Relaxed structures: Ti3CuAl2

Shear strain was applied to Ti3CuAl2 between [001] and [010]. The strain is the decrease of the right angle between them, in hundredths of a radian. Indices refer to the conventional cell of the ordered crystal (P2/m). On the tetragonal axes of the simpler crystal in which Al and Cu aren't told apart, [001] is of the type <201> and [010] is of the type <100>. Only the atoms relaxed in the strained cells.

Ti3CuAl2 (P2/m), relaxed in PBEsol (VASP):
{"group": "P2/m", "cell": {"a": 4.83, "b": 5.47, "c": 6.841, "beta": 90.46}, "sites": [["Al", "1a", 0, 0, 0], ["Al", "1b", 0, 0.5, 0], ["Al", "2m", 0.3289, 0, 0.6687], ["Cu", "2n", 0.3269, 0.5, 0.6684], ["Ti", "2j", 0.5, 0.2519, 0], ["Ti", "4o", 0.172, 0.2538, 0.3363]]}

Ti3CuAl2 (P2/m), +2.25% shear strain between [001] and [010], relaxed in PBEsol (VASP):
{"group": "P-1", "cell": {"a": 4.83, "b": 5.471, "c": 6.841, "alpha": 88.71, "beta": 89.55, "gamma": 89.99}, "sites": [["Al", "1a", 0, 0, 0], ["Al", "1c", 0, 0.5, 0], ["Al", "2i", 0.3289, 0.9999, 0.3313], ["Cu", "2i", 0.3268, 0.5, 0.3315], ["Ti", "2i", 0.1717, 0.7474, 0.6648], ["Ti", "2i", 0.1723, 0.2551, 0.6626], ["Ti", "2i", 0.4998, 0.7481, 0.0011]]}

Ti3CuAl2 (P2/m), +4.5% shear strain between [001] and [010], relaxed in PBEsol (VASP):
{"group": "P-1", "cell": {"a": 4.83, "b": 5.472, "c": 6.842, "alpha": 87.42, "beta": 89.55, "gamma": 89.97}, "sites": [["Al", "1a", 0, 0, 0], ["Al", "1c", 0, 0.5, 0], ["Al", "2i", 0.3289, 0.9997, 0.3312], ["Cu", "2i", 0.3266, 0.5, 0.3313], ["Ti", "2i", 0.1715, 0.7486, 0.6658], ["Ti", "2i", 0.1726, 0.2563, 0.6615], ["Ti", "2i", 0.4997, 0.7481, 0.0022]]}

Ti3CuAl2 (P2/m), +6.75% shear strain between [001] and [010], relaxed in PBEsol (VASP):
{"group": "P-1", "cell": {"a": 4.83, "b": 5.474, "c": 6.845, "alpha": 86.13, "beta": 89.55, "gamma": 89.96}, "sites": [["Al", "1a", 0, 0, 0], ["Al", "1c", 0, 0.5, 0], ["Al", "2i", 0.3287, 0.9996, 0.331], ["Cu", "2i", 0.3262, 0.5, 0.3309], ["Ti", "2i", 0.1715, 0.7498, 0.6668], ["Ti", "2i", 0.173, 0.2574, 0.6604], ["Ti", "2i", 0.4994, 0.748, 0.0033]]}
